Relaxed structures: AgBSe2

In AgBSe2, one Se atom in 16 (site 2 of 4) was replaced by As, Br or Sb. All runs used one cell of 32 atoms, in which the atoms and the lattice relaxed.

AgBSe2 (P1), relaxed in PBEsol:
32
Lattice="-4.432 4.0905 -6.4856 4.4555 3.8587 -6.6113 -0.0598 -10.5701 -6.4101" pbc="T T T"
Se -0.18 -3.528 -17.157
B -0.878 -1.971 -16.246
Ag 1.989 -3.995 -15.862
Se -1.299 -1.825 -14.277
Se 1.998 -5.874 -14.094
Se -2.446 -5.758 -14.031
Ag -0.141 0.474 -13.158
Se -0.156 -0.23 -10.677
Se -0.192 -7.503 -10.608
Se 3.075 -4.304 -10.496
Se -1.333 3.084 -10.503
Se -1.369 -4.188 -10.433
B 3.59 1.211 -9.83
B -0.854 1.327 -9.767
B -0.89 -5.945 -9.698
Ag 2.013 -0.698 -9.383
Ag 1.978 -7.97 -9.313
Ag -2.43 -0.582 -9.32
B 2.702 3.152 -8.656
B 2.666 -4.12 -8.587
B -1.742 3.268 -8.593
B -1.778 -4.004 -8.524
Se 3.169 1.357 -7.861
Se -1.275 1.473 -7.798
Se -1.311 -5.799 -7.729
Se 2.022 -2.576 -7.615
Se -2.422 -2.46 -7.552
Ag 4.327 3.656 -6.742
Ag -0.117 3.772 -6.679
Ag -0.153 -3.5 -6.61
Se -0.167 -4.205 -4.129
Se -1.345 -0.89 -3.954

AgBSe2 (P1), relaxed in r2SCAN:
32
Lattice="-4.2256 4.3388 -6.7947 4.4261 3.9912 -7.1123 0.2241 -10.3516 -6.3654" pbc="T T T"
Se 0.031 -3.063 -17.909
B -0.635 -1.524 -16.964
Ag 1.998 -3.668 -16.376
Se -0.761 -1.305 -14.983
Se 2.725 -5.374 -14.579
Se -1.6 -5.2 -14.421
Ag 0.683 1.142 -13.42
Ag 0.745 -6.117 -13.125
Ag -3.581 -5.943 -12.967
Se -0.131 0.03 -11.25
Se 2.816 3.103 -11.168
Se -0.069 -7.228 -10.956
Se -1.51 3.277 -11.009
Se 2.878 -4.155 -10.874
Se -1.448 -3.981 -10.715
B 3.529 1.396 -10.463
B -0.797 1.57 -10.304
B -0.735 -5.689 -10.01
Ag 1.836 -0.575 -9.716
Ag -2.49 -0.401 -9.558
Ag 1.898 -7.833 -9.422
B 2.783 3.361 -9.225
B -1.543 3.535 -9.067
B 2.845 -3.897 -8.931
B -1.481 -3.724 -8.772
Se 3.403 1.614 -8.482
Se -0.923 1.788 -8.323
Se -0.861 -5.47 -8.029
Se 2.563 -2.281 -7.92
Se -1.763 -2.107 -7.761
Ag 0.583 -3.023 -6.466
Se -0.231 -4.135 -4.296

Br substituting for Se (site 2 of 4) in AgBSe2 (P1), 1 in 16, relaxed in PBEsol:
32
Lattice="-4.5726 4.0415 -6.2851 4.5958 3.7029 -6.4758 0.1003 -10.6473 -6.4578" pbc="T T T"
Se 0.024 -3.679 -16.93
B -0.795 -2.177 -16.013
Ag 2.213 -4.251 -15.738
Se -1.236 -2.029 -14.047
Se -2.402 -5.98 -13.901
Ag -0.206 0.319 -12.96
Se 0.058 -7.601 -10.491
Se -0.078 -0.336 -10.47
Se 3.346 -4.44 -10.445
Se -1.29 2.962 -10.274
Br -1.244 -4.357 -10.216
B 3.746 1.046 -9.671
B -0.85 1.191 -9.55
B -0.895 -6.267 -9.505
Ag 2.309 -8.116 -9.349
Ag 2.188 -0.798 -9.334
Ag -2.402 -0.672 -9.191
B 2.905 -4.256 -8.538
B 2.839 2.984 -8.496
B -1.735 3.141 -8.37
B -1.597 -4.102 -8.194
Se 3.293 1.181 -7.708
Se -1.248 -5.957 -7.575
Se 2.083 -2.749 -7.632
Se -1.296 1.332 -7.584
Se 2.044 4.485 -7.555
Se -2.552 -2.611 -7.47
Ag 4.399 3.537 -6.703
Ag -0.113 -3.538 -6.585
Ag -0.185 3.678 -6.547
Se -0.053 -4.185 -4.092
Se -1.304 -0.89 -3.924

Sb substituting for Se (site 2 of 4) in AgBSe2 (P1), 1 in 16, spin-polarized, relaxed in PBEsol:
32
Lattice="-4.4341 4.058 -6.4662 4.4486 3.8562 -6.5678 -0.1128 -10.5833 -6.4151" pbc="T T T"
Se -0.263 -3.46 -17.2
B -1.091 -2.008 -16.234
Ag 1.884 -3.965 -15.914
Se -1.268 -1.815 -14.233
Se 1.87 -5.862 -14.127
Se -2.379 -5.805 -13.849
Ag -0.101 0.459 -12.952
Sb -0.955 -4.073 -10.696
Se -0.174 -7.8 -10.499
Se 2.587 -4.379 -10.48
Se -0.202 -0.3 -10.529
Se -1.462 3.001 -10.372
B 3.494 1.224 -9.856
B -0.773 -6.096 -9.767
B -0.953 1.246 -9.634
Ag 2.015 -0.701 -9.285
Ag -2.542 -0.59 -9.275
Ag 2.031 -8.01 -9.165
B 2.603 3.167 -8.688
B -1.659 -3.948 -8.577
B 2.5 -4.144 -8.536
B -1.78 3.201 -8.45
Se 3.174 1.411 -7.872
Se -1.345 -5.812 -7.843
Se -1.336 1.403 -7.66
Se -2.491 -2.512 -7.566
Se 2.083 -2.565 -7.501
Ag 4.281 3.787 -6.823
Ag -0.185 -3.501 -6.698
Ag 0.009 3.582 -6.528
Se -0.213 -4.175 -4.187
Se -1.551 -0.919 -4.044
